Relaxed structures: TiTaNbCo9

One point defect at a time was put into TiTaNbCo9: Co vacancy (next to 8 Co and 4 Nb); Ta vacancy. The perfect cell has 48 atoms. Its lattice was held, and the atoms relaxed.

TiTaNbCo9 (P4mm), relaxed in PBEsol:
{"group": "P4mm", "cell": {"a": 3.571, "c": 10.69}, "sites": [["Co", "1b", 0.5, 0.5, 0.3343], ["Co", "1b", 0.5, 0.5, 0.6666], ["Co", "1b", 0.5, 0.5, 0.999], ["Co", "2c", 0, 0.5, 0.1668], ["Co", "2c", 0, 0.5, 0.5035], ["Co", "2c", 0, 0.5, 0.8296], ["Nb", "1a", 0, 0, 0.3363], ["Ta", "1a", 0, 0, 0.9971], ["Ti", "1a", 0, 0, 0.6668]]}

A neutral Co vacancy (next to 8 Co and 4 Nb) in TiTaNbCo9 (P4mm), 48-atom cell, relaxed in PBEsol:
{"group": "I4mm", "cell": {"a": 7.142, "c": 21.381}, "sites": [["Co", "2a", 0, 0, 0.0827], ["Co", "2a", 0, 0, 0.2505], ["Co", "2a", 0, 0, 0.4176], ["Co", "2a", 0, 0, 0.7496], ["Co", "2a", 0, 0, 0.9167], ["Co", "4b", 0, 0.5, 0.0829], ["Co", "4b", 0, 0.5, 0.2503], ["Co", "4b", 0, 0.5, 0.4172], ["Co", "8d", 0, 0.2488, 0.9996], ["Co", "8d", 0, 0.2491, 0.1655], ["Co", "8d", 0, 0.2496, 0.497], ["Co", "8d", 0, 0.2497, 0.8349], ["Co", "8d", 0, 0.2499, 0.6676], ["Co", "8d", 0, 0.25, 0.3354], ["Nb", "8c", 0.2423, 0.2423, 0.5819], ["Ta", "8c", 0.2486, 0.2486, 0.2513], ["Ti", "8c", 0.2479, 0.2479, 0.9166]]}

A neutral Ta vacancy in TiTaNbCo9 (P4mm), 48-atom cell, spin-polarized, relaxed in PBEsol:
{"group": "I4mm", "cell": {"a": 7.142, "c": 21.381}, "sites": [["Co", "8c", 0.2393, 0.2393, 0.0005], ["Co", "8c", 0.2492, 0.2492, 0.1663], ["Co", "8c", 0.2497, 0.2497, 0.8331], ["Co", "8d", 0, 0.2374, 0.0816], ["Co", "8d", 0, 0.2397, 0.9196], ["Co", "8d", 0, 0.2492, 0.4173], ["Co", "8d", 0, 0.2496, 0.5845], ["Co", "8d", 0, 0.2517, 0.7479], ["Co", "8d", 0, 0.2519, 0.2489], ["Nb", "2a", 0, 0, 0.3316], ["Nb", "2a", 0, 0, 0.8306], ["Nb", "4b", 0, 0.5, 0.3346], ["Ta", "2a", 0, 0, 0.5015], ["Ta", "4b", 0, 0.5, 0.0013], ["Ti", "2a", 0, 0, 0.1686], ["Ti", "2a", 0, 0, 0.667], ["Ti", "4b", 0, 0.5, 0.1643]]}
